Relaxed structures: RuCoSi4

In RuCoSi4, every Ru atom was replaced by Ni, Pd or Pt. Each began in the structure of RuCoSi4, and the atoms and the lattice relaxed within its symmetry.

PdCoSi4 (R-3m), relaxed in PBE (GPAW):
{"group": "R-3m", "cell": {"a": 3.904, "c": 19.769}, "sites": [["Co", "3b", 0, 0, 0.5], ["Pd", "3a", 0, 0, 0], ["Si", "6c", 0, 0, 0.13], ["Si", "6c", 0, 0, 0.3844]]}

PtCoSi4 (R-3m), relaxed in PBE (GPAW):
{"group": "R-3m", "cell": {"a": 3.916, "c": 19.775}, "sites": [["Co", "3b", 0, 0, 0.5], ["Pt", "3a", 0, 0, 0], ["Si", "6c", 0, 0, 0.1307], ["Si", "6c", 0, 0, 0.3844]]}

NiCoSi4 (R-3m), held on the lattice of RuCoSi4, relaxed in PBE (GPAW):
{"group": "R-3m", "cell": {"a": 3.754, "c": 20.72}, "sites": [["Co", "3b", 0, 0, 0.5], ["Ni", "3a", 0, 0, 0], ["Si", "6c", 0, 0, 0.122], ["Si", "6c", 0, 0, 0.3831]]}
